Relaxed structures: ScTeI

The amount of Sb in a sheet of ScTeI was varied, by putting it in place of one Te atom in cells of 36, 21 and 12 atoms. In each cell the atoms and the in-plane lattice relaxed.

A sheet of ScTeI, relaxed in PBE (VASP):
3
Lattice="4.1413 0 0 -2.0707 3.5865 0 0 0 16.479" pbc="T T F"
I 2.071 1.195 6.511
Sc 0 0 8.411
Te 0 2.391 9.955

A sheet of ScTeI, relaxed in TPSS (VASP):
3
Lattice="4.1252 0 0 -2.0626 3.5725 0 0 0 16.479" pbc="T T F"
I 2.063 1.191 6.506
Sc 0 0 8.411
Te 0 2.382 9.961

A sheet of ScTeI, relaxed in WC (SIESTA):
3
Lattice="4.0741 0 0 -2.037 3.5282 0 0 0 16.479" pbc="T T F"
I 2.037 1.176 6.51
Sc 0 0 8.407
Te 0 2.352 9.961

Sb substituting for Te in a sheet of ScTeI, 25% Sb, relaxed in PBEsol (GPAW):
12
Lattice="7.9531 0 0 -3.9766 6.8876 0 0 0 16.479" pbc="T T F"
I 1.994 1.144 6.47
I 5.959 1.144 6.47
I 0 4.599 6.47
I 3.977 4.592 6.514
Sc 0 0.029 8.362
Sc 3.977 0 8.396
Sc -1.963 3.429 8.362
Sc 1.963 3.429 8.362
Te 3.977 2.29 9.998
Te -1.983 5.743 9.998
Te 1.983 5.743 9.998
Sb 0 2.296 10.111

Sb substituting for Te in a sheet of ScTeI, 25% Sb, relaxed in PBE (VASP):
12
Lattice="8.133 0 0 -4.0665 7.0434 0 0 0 16.479" pbc="T T F"
I 2.038 1.171 6.46
I 6.095 1.171 6.46
I 0 4.701 6.46
I 4.066 4.696 6.498
Sc 0 0.03 8.368
Sc 4.066 0 8.408
Sc -2.007 3.506 8.368
Sc 2.007 3.506 8.368
Te 4.066 2.342 9.999
Te -2.028 5.872 9.999
Te 2.028 5.872 9.999
Sb 0 2.348 10.128

Sb substituting for Te in a sheet of ScTeI, 25% Sb, relaxed in TPSS (VASP):
12
Lattice="8.0974 0 0 -4.0487 7.0125 0 0 0 16.479" pbc="T T F"
I 2.03 1.165 6.454
I 6.067 1.165 6.454
I 0 4.682 6.454
I 4.049 4.675 6.495
Sc 0 0.032 8.369
Sc 4.049 0 8.407
Sc -1.996 3.49 8.369
Sc 1.996 3.49 8.369
Te 4.049 2.332 10.004
Te -2.02 5.846 10.004
Te 2.02 5.846 10.004
Sb 0 2.338 10.129

Sb substituting for Te in a sheet of ScTeI, 25% Sb, relaxed in WC (SIESTA):
12
Lattice="8.0057 0 0 -4.0028 6.9331 0 0 0 16.479" pbc="T T F"
I 2.008 1.152 6.46
I 5.997 1.152 6.46
I 0 4.63 6.46
I 4.003 4.622 6.5
Sc 0 0.03 8.365
Sc 4.003 0 8.405
Sc -1.975 3.451 8.365
Sc 1.975 3.451 8.365
Te 4.003 2.307 10.004
Te -1.998 5.78 10.004
Te 1.998 5.78 10.004
Sb 0 2.311 10.12
